Relaxed structures: Fe3Pt

Films of Fe3Pt with (111) faces were cut to different thicknesses. Each has the bulk's composition, and bare surfaces. The in-plane lattice was held at the bulk's, and all atoms relaxed.

The (111) surface of Fe3Pt (Pm-3m), 4.3 Å film, spin-polarized, relaxed in PBE (Quantum ESPRESSO):
8
Lattice="5.2856 0 0 -2.6428 4.5775 0 0 0 15.1564" pbc="T T F"
Pt 2.643 1.526 6.528
Fe 0 1.555 6.491
Fe -1.296 3.8 6.491
Fe 1.296 3.8 6.491
Pt 0 0 8.628
Fe -1.296 2.303 8.665
Fe 1.296 2.303 8.665
Fe 0 4.548 8.665
